Relaxed structures: In2AlP2Sb

In In2AlP2Sb, one In atom in 10 was replaced by Ge or Pb. All runs used one cell of 30 atoms, in which the atoms and the lattice relaxed.

Ge substituting for In in In2AlP2Sb (I-4m2), 1 in 10, relaxed in r2SCAN (VASP):
30
Lattice="-8.4371 4.1955 0 -4.2182 -8.3904 0 6.3277 2.0975 8.9414" pbc="T T T"
Sb -6.323 -6.195 0.069
Sb -6.332 -2.195 0.069
Ge -6.328 -4.195 1.81
In -2.128 -4.164 1.763
In -6.336 -0.043 1.814
In -2.101 0.043 1.814
In -6.309 4.164 1.763
P -8.371 -4.198 3.199
P -4.285 -4.192 3.199
P -8.459 0 3.255
P -4.218 0 3.268
P 0.022 0.001 3.255
Al -8.43 -2.101 4.459
Al -4.241 -2.1 4.466
Al 0 -2.098 4.461
Al -4.196 2.1 4.466
Al -0.007 2.101 4.459
P -6.339 -2.087 5.692
P -2.117 -2.114 5.658
P 2.117 -2.081 5.658
P -2.098 2.087 5.692
P 2.109 2.098 5.668
In -2.092 -4.191 7.167
In 2.105 -4.163 7.167
In -2.105 -0.032 7.167
In 2.092 -0.004 7.167
In -2.109 4.195 7.161
Sb -4.219 0 8.938
Sb 4.213 0.062 8.934
Sb 0.006 4.133 8.934

Ge substituting for In in In2AlP2Sb (I-4m2), 1 in 10, relaxed in PBE (VASP):
30
Lattice="-8.5028 4.2328 0 -4.2511 -8.4651 0 6.3769 2.1161 9.0346" pbc="T T T"
Sb -10.628 -2.116 0
Sb -6.371 -6.262 0.074
Sb -6.383 -2.203 0.074
Ge -6.377 -4.232 1.82
In -2.155 -4.197 1.781
In -6.389 -0.036 1.845
In -2.113 0.036 1.845
In -6.347 4.198 1.781
P -8.418 -4.236 3.233
P -4.336 -4.229 3.233
P -8.535 0.002 3.293
P -4.251 0 3.31
P 0.032 -0.001 3.293
Al -8.493 -2.117 4.505
Al -4.281 -2.116 4.515
Al 0 -2.116 4.508
Al -4.222 2.117 4.515
Al -0.01 2.117 4.505
P -2.136 -2.136 5.71
P 2.136 -2.097 5.71
P 2.126 2.116 5.719
P -6.391 -2.101 5.752
P -2.111 2.102 5.752
In -2.107 -4.23 7.236
In 2.125 -4.193 7.238
In -2.125 -0.039 7.238
In 2.107 -0.003 7.236
In -2.126 4.233 7.231
Sb 4.244 0.066 9.025
Sb 0.007 4.167 9.025

Pb substituting for In in In2AlP2Sb (I-4m2), 1 in 10, spin-polarized, relaxed in r2SCAN (VASP):
30
Lattice="-8.5001 4.2156 0 -4.2527 -8.4366 0 6.3764 2.1105 8.9988" pbc="T T T"
Sb -2.119 -2.111 0.005
Sb -6.382 2.108 0.005
Pb -6.377 -4.219 1.806
In -2.06 -4.226 1.793
In -6.355 0.005 1.812
In -2.146 -0.007 1.812
In -6.442 4.224 1.793
P -8.65 -4.214 3.344
P -4.104 -4.225 3.344
P -8.463 -0.004 3.287
P -4.251 -0.001 3.294
P -0.038 0.002 3.287
Al -8.511 -2.102 4.516
Al -4.224 -2.111 4.512
Al -0.001 -2.109 4.503
Al -4.277 2.109 4.512
Al 0.01 2.1 4.516
P -6.362 -2.133 5.694
P -2.114 -2.097 5.722
P 2.113 -2.121 5.722
P -2.139 2.131 5.694
P 2.126 2.109 5.716
In -2.162 -4.213 7.189
In -6.362 -0.024 7.184
In -2.139 0.022 7.184
In 2.161 -0.004 7.189
In -2.124 4.217 7.211
Sb -0.01 -4.299 8.924
Sb 0.009 0.081 8.924
Sb -4.251 -0.001 8.986

Pb substituting for In in In2AlP2Sb (I-4m2), 1 in 10, spin-polarized, relaxed in PBE (VASP):
30
Lattice="-8.5679 4.2539 0 -4.2821 -8.5042 0 6.425 2.1251 9.105" pbc="T T T"
Sb -2.135 -2.122 0.008
Sb -6.432 2.124 0.008
Pb -6.425 -4.251 1.787
In -2.092 -4.256 1.818
In -6.476 4.258 1.818
In -6.412 0.018 1.856
In -2.155 -0.016 1.856
P -8.547 0.001 3.333
P -4.284 0.001 3.344
P -0.02 0.001 3.333
P -4.176 -4.26 3.367
P -8.673 -4.243 3.367
Al -8.572 -2.115 4.571
Al -4.264 -2.131 4.567
Al 0 -2.126 4.559
Al -4.303 2.132 4.567
Al 0.005 2.117 4.571
P -6.412 -2.144 5.765
P -2.134 -2.122 5.782
P 2.134 -2.131 5.782
P -2.155 2.146 5.765
P 2.141 2.126 5.78
In -2.176 -4.251 7.275
In -6.403 -0.012 7.262
In -2.164 0.013 7.262
In 2.177 -0.001 7.275
In -2.143 4.253 7.296
Sb -0.002 -4.36 9.03
Sb 0.002 0.108 9.03
Sb -4.284 0.001 9.095
